Relaxed structures: LiGaI4

In LiGaI4, one Ga atom in 5 was replaced by Al, Hg or Pb. All runs used one cell of 30 atoms, in which the atoms and the lattice relaxed.

LiGaI4 (I-4), relaxed in HSE06:
{"group": "I-4", "cell": {"a": 6.716, "c": 11.427}, "sites": [["Ga", "2d", 0, 0.5, 0.75], ["I", "8g", 0.2206, 0.7263, 0.6232], ["Li", "2a", 0, 0, 0]]}

Al substituting for Ga in LiGaI4 (I-4), 1 in 5, relaxed in HSE06:
{"group": "I-4", "cell": {"a": 15.195, "c": 11.324}, "sites": [["Al", "2c", 0, 0.5, 0.25], ["Ga", "8g", 0.1001, 0.8001, 0.7499], ["I", "8g", 0.0327, 0.1551, 0.8769], ["I", "8g", 0.0438, 0.6319, 0.1238], ["I", "8g", 0.0556, 0.6674, 0.6226], ["I", "8g", 0.0674, 0.1447, 0.3778], ["I", "8g", 0.2327, 0.7556, 0.8772], ["Li", "2b", 0, 0, 0.5], ["Li", "8g", 0.1, 0.2996, 0.9996]]}

Al substituting for Ga in LiGaI4 (I-4), 1 in 5, relaxed in PBEsol:
{"group": "I-4", "cell": {"a": 14.485, "c": 11.122}, "sites": [["Al", "2c", 0, 0.5, 0.25], ["Ga", "8g", 0.1004, 0.8001, 0.7497], ["I", "8g", 0.0359, 0.146, 0.8792], ["I", "8g", 0.0465, 0.6635, 0.6206], ["I", "8g", 0.0527, 0.6363, 0.1219], ["I", "8g", 0.0635, 0.1539, 0.38], ["I", "8g", 0.2374, 0.7466, 0.8782], ["Li", "2b", 0, 0, 0.5], ["Li", "8g", 0.1002, 0.2995, 0.9994]]}

Al substituting for Ga in LiGaI4 (I-4), 1 in 5, relaxed in r2SCAN:
{"group": "I-4", "cell": {"a": 14.699, "c": 11.457}, "sites": [["Al", "2c", 0, 0.5, 0.25], ["Ga", "8g", 0.1002, 0.8001, 0.7498], ["I", "8g", 0.0356, 0.1495, 0.8757], ["I", "8g", 0.0493, 0.6353, 0.1249], ["I", "8g", 0.05, 0.6642, 0.6238], ["I", "8g", 0.0643, 0.1504, 0.3766], ["I", "8g", 0.2361, 0.75, 0.8757], ["Li", "2b", 0, 0, 0.5], ["Li", "8g", 0.1, 0.2996, 0.9995]]}

Hg substituting for Ga in LiGaI4 (I-4), 1 in 5, spin-polarized, relaxed in HSE06:
{"group": "I-4", "cell": {"a": 15.404, "c": 11.026}, "sites": [["Ga", "8g", 0.0958, 0.797, 0.7443], ["Hg", "2c", 0, 0.5, 0.25], ["I", "8g", 0.0387, 0.1565, 0.8652], ["I", "8g", 0.0458, 0.654, 0.1349], ["I", "8g", 0.0574, 0.6643, 0.6134], ["I", "8g", 0.0732, 0.1441, 0.3852], ["I", "8g", 0.2218, 0.7536, 0.8844], ["Li", "2b", 0, 0, 0.5], ["Li", "8g", 0.0994, 0.295, 0.006]]}

Hg substituting for Ga in LiGaI4 (I-4), 1 in 5, spin-polarized, relaxed in PBEsol:
{"group": "I-4", "cell": {"a": 14.366, "c": 11.083}, "sites": [["Ga", "8g", 0.0953, 0.7977, 0.7437], ["Hg", "2c", 0, 0.5, 0.25], ["I", "8g", 0.0452, 0.1443, 0.8644], ["I", "8g", 0.0469, 0.6581, 0.6136], ["I", "8g", 0.0606, 0.6571, 0.1259], ["I", "8g", 0.0674, 0.1562, 0.3859], ["I", "8g", 0.2287, 0.745, 0.8824], ["Li", "2b", 0, 0, 0.5], ["Li", "8g", 0.0959, 0.2945, 0.0047]]}

Hg substituting for Ga in LiGaI4 (I-4), 1 in 5, spin-polarized, relaxed in r2SCAN:
{"group": "I-4", "cell": {"a": 14.71, "c": 11.329}, "sites": [["Ga", "8g", 0.0959, 0.7979, 0.7438], ["Hg", "2c", 0, 0.5, 0.25], ["I", "8g", 0.0425, 0.1478, 0.8624], ["I", "8g", 0.0509, 0.6599, 0.617], ["I", "8g", 0.0553, 0.6563, 0.1282], ["I", "8g", 0.069, 0.152, 0.3839], ["I", "8g", 0.2273, 0.749, 0.88], ["Li", "2b", 0, 0, 0.5], ["Li", "8g", 0.0966, 0.2942, 0.0031]]}

Pb substituting for Ga in LiGaI4 (I-4), 1 in 5, spin-polarized, relaxed in HSE06:
{"group": "I-4", "cell": {"a": 15.262, "c": 11.523}, "sites": [["Ga", "8g", 0.102, 0.8036, 0.7451], ["I", "8g", 0.0328, 0.1487, 0.8629], ["I", "8g", 0.0491, 0.6502, 0.1042], ["I", "8g", 0.0616, 0.6671, 0.6255], ["I", "8g", 0.068, 0.1471, 0.3859], ["I", "8g", 0.2324, 0.7629, 0.8755], ["Li", "2b", 0, 0, 0.5], ["Li", "8g", 0.0974, 0.291, 0.9877], ["Pb", "2c", 0, 0.5, 0.25]]}

Pb substituting for Ga in LiGaI4 (I-4), 1 in 5, spin-polarized, relaxed in PBEsol:
{"group": "I-4", "cell": {"a": 14.427, "c": 11.393}, "sites": [["Ga", "8g", 0.1019, 0.3044, 0.9957], ["I", "8g", 0.0372, 0.6392, 0.1165], ["I", "8g", 0.0504, 0.1635, 0.8742], ["I", "8g", 0.0601, 0.1549, 0.3501], ["I", "8g", 0.0627, 0.6567, 0.6366], ["I", "8g", 0.2386, 0.2539, 0.1253], ["Li", "2d", 0, 0.5, 0.75], ["Li", "8g", 0.0975, 0.7925, 0.2374], ["Pb", "2b", 0, 0, 0.5]]}

Pb substituting for Ga in LiGaI4 (I-4), 1 in 5, spin-polarized, relaxed in r2SCAN:
{"group": "I-4", "cell": {"a": 14.688, "c": 11.698}, "sites": [["Ga", "8g", 0.1019, 0.8035, 0.7456], ["I", "8g", 0.036, 0.1433, 0.8635], ["I", "8g", 0.0543, 0.664, 0.6266], ["I", "8g", 0.0554, 0.6551, 0.105], ["I", "8g", 0.0643, 0.1529, 0.3835], ["I", "8g", 0.2371, 0.7565, 0.8723], ["Li", "2b", 0, 0, 0.5], ["Li", "8g", 0.0985, 0.2918, 0.9885], ["Pb", "2c", 0, 0.5, 0.25]]}
